Monoclinic HfZrF8 from first principles

HfZrF8 was derived from HfZrCl8 (P2; itself made from HfCl4 by substitution) by replacing Cl by F.

Structure relaxed by PBE+D3(BJ) in the program GPAW. Also run on that structure: LAK (VASP). Relaxed separately: the machine-learned potential PET-MAD-S 1.6+D3(BJ).

Computing times, on virtual CPUs of a shared server
Method | k-points | One run
PBE+D3(BJ) (GPAW) | 5×4×5 | 2.9 min on 2 CPUs
LAK (VASP) | 5×4×5 | not given
PET-MAD-S 1.6+D3(BJ) | n/a | under 1 s on 1 CPU
One run is the wall time to compute the 10-atom cell from scratch, at fixed geometry with those k-points, plus any analysis of its bands, orbitals and charges, which differs between methods.

An atom moved by 1.2 Å as the cell relaxed, so its bonds may not be those that it was built with. The cell's proportions changed by 35% as it relaxed.

The crystal is monoclinic (P2). Its primitive cell in fractional coordinates:
a, b, c = 4.986, 4.974, 5.654 Å; α, β, γ = 90°, 117.64°, 90°
F 0.2006 0.5638 0.2806
F 0.7994 0.5638 0.7194
F 0.5688 0.9364 0.28
F 0.4312 0.9364 0.72
F 0.9307 0.064 0.7198
F 0.0693 0.064 0.2802
F 0.7003 0.4359 0.2808
F 0.2997 0.4359 0.7192
Zr 0 0.75 0.5
Hf 0.5 0.2499 0.5

Hf has 8 F at 2.12 to 2.13 Å; Zr has 8 F at 2.12 to 2.13 Å.

Property | Method and value
Band gap (eV) | PBE+D3(BJ) gives 5.83, LAK gives 6.39
Formation energy (eV/atom) | PBE+D3(BJ) gives −3.666, PET-MAD-S 1.6+D3(BJ) gives −4.006
Volume per atom (Å³) | PBE+D3(BJ) gives 12.42, PET-MAD-S 1.6+D3(BJ) gives 12.04

In PBE+D3(BJ) the valence edge is mainly F p; the conduction edge is mainly Zr d.

At 0 K, PET-MAD-S 1.6+D3(BJ) finds almost no stiffness against one strain.